Relaxed structures: MgZn2N2

Biaxial strain was applied to MgZn2N2 in the (0001) plane. Positive strain is tensile. Indices refer to the conventional cell of the ordered crystal (P-3m1). The atoms and the rest of the lattice relaxed, so that the only stress is the imposed one.

MgZn2N2 (P-3m1), relaxed in PBEsol+D3 (SIESTA):
{"group": "P-3m1", "cell": {"a": 3.304, "c": 5.571}, "sites": [["Mg", "1a", 0, 0, 0], ["N", "2d", "1/3", "2/3", 0.7653], ["Zn", "2d", "1/3", "2/3", 0.351]]}

MgZn2N2 (P-3m1), -1% biaxial strain in the (0001) plane, relaxed in r2SCAN (VASP):
{"group": "P-3m1", "cell": {"a": 3.278, "c": 5.782}, "sites": [["Mg", "1a", 0, 0, 0], ["N", "2d", "1/3", "2/3", 0.7698], ["Zn", "2d", "1/3", "2/3", 0.3465]]}

MgZn2N2 (P-3m1), -1% biaxial strain in the (0001) plane, relaxed in PBEsol (Quantum ESPRESSO):
{"group": "P-3m1", "cell": {"a": 3.274, "c": 5.759}, "sites": [["Mg", "1a", 0, 0, 0], ["N", "2d", "1/3", "2/3", 0.7684], ["Zn", "2d", "1/3", "2/3", 0.3479]]}

MgZn2N2 (P-3m1), -1% biaxial strain in the (0001) plane, relaxed in PBEsol+D3 (SIESTA):
{"group": "P-3m1", "cell": {"a": 3.271, "c": 5.615}, "sites": [["Mg", "1a", 0, 0, 0], ["N", "2d", "1/3", "2/3", 0.7667], ["Zn", "2d", "1/3", "2/3", 0.3513]]}

MgZn2N2 (P-3m1), +1% biaxial strain in the (0001) plane, relaxed in r2SCAN (VASP):
{"group": "P-3m1", "cell": {"a": 3.344, "c": 5.677}, "sites": [["Mg", "1a", 0, 0, 0], ["N", "2d", "1/3", "2/3", 0.7654], ["Zn", "2d", "1/3", "2/3", 0.3475]]}

MgZn2N2 (P-3m1), +1% biaxial strain in the (0001) plane, relaxed in PBEsol (Quantum ESPRESSO):
{"group": "P-3m1", "cell": {"a": 3.34, "c": 5.653}, "sites": [["Mg", "1a", 0, 0, 0], ["N", "2d", "1/3", "2/3", 0.7642], ["Zn", "2d", "1/3", "2/3", 0.3487]]}

MgZn2N2 (P-3m1), +1% biaxial strain in the (0001) plane, relaxed in PBEsol+D3 (SIESTA):
{"group": "P-3m1", "cell": {"a": 3.337, "c": 5.523}, "sites": [["Mg", "1a", 0, 0, 0], ["N", "2d", "1/3", "2/3", 0.764], ["Zn", "2d", "1/3", "2/3", 0.351]]}

MgZn2N2 (P-3m1), +2% biaxial strain in the (0001) plane, relaxed in r2SCAN (VASP):
{"group": "P-3m1", "cell": {"a": 3.377, "c": 5.627}, "sites": [["Mg", "1a", 0, 0, 0], ["N", "2d", "1/3", "2/3", 0.7635], ["Zn", "2d", "1/3", "2/3", 0.3483]]}

MgZn2N2 (P-3m1), +2% biaxial strain in the (0001) plane, relaxed in PBEsol (Quantum ESPRESSO):
{"group": "P-3m1", "cell": {"a": 3.373, "c": 5.605}, "sites": [["Mg", "1a", 0, 0, 0], ["N", "2d", "1/3", "2/3", 0.7624], ["Zn", "2d", "1/3", "2/3", 0.349]]}

MgZn2N2 (P-3m1), +2% biaxial strain in the (0001) plane, relaxed in PBEsol+D3 (SIESTA):
{"group": "P-3m1", "cell": {"a": 3.37, "c": 5.479}, "sites": [["Mg", "1a", 0, 0, 0], ["N", "2d", "1/3", "2/3", 0.7626], ["Zn", "2d", "1/3", "2/3", 0.3506]]}

MgZn2N2 (P-3m1), +2% biaxial strain in the (0001) plane, other dimensions held, relaxed in r2SCAN (VASP):
{"group": "P-3m1", "cell": {"a": 3.377, "c": 5.729}, "sites": [["Mg", "1a", 0, 0, 0], ["N", "2d", "1/3", "2/3", 0.7636], ["Zn", "2d", "1/3", "2/3", 0.347]]}

MgZn2N2 (P-3m1), +2% biaxial strain in the (0001) plane, other dimensions held, relaxed in PBEsol (Quantum ESPRESSO):
{"group": "P-3m1", "cell": {"a": 3.373, "c": 5.705}, "sites": [["Mg", "1a", 0, 0, 0], ["N", "2d", "1/3", "2/3", 0.7622], ["Zn", "2d", "1/3", "2/3", 0.3482]]}

MgZn2N2 (P-3m1), +2% biaxial strain in the (0001) plane, other dimensions held, relaxed in PBEsol+D3 (SIESTA):
{"group": "P-3m1", "cell": {"a": 3.37, "c": 5.571}, "sites": [["Mg", "1a", 0, 0, 0], ["N", "2d", "1/3", "2/3", 0.7621], ["Zn", "2d", "1/3", "2/3", 0.3501]]}
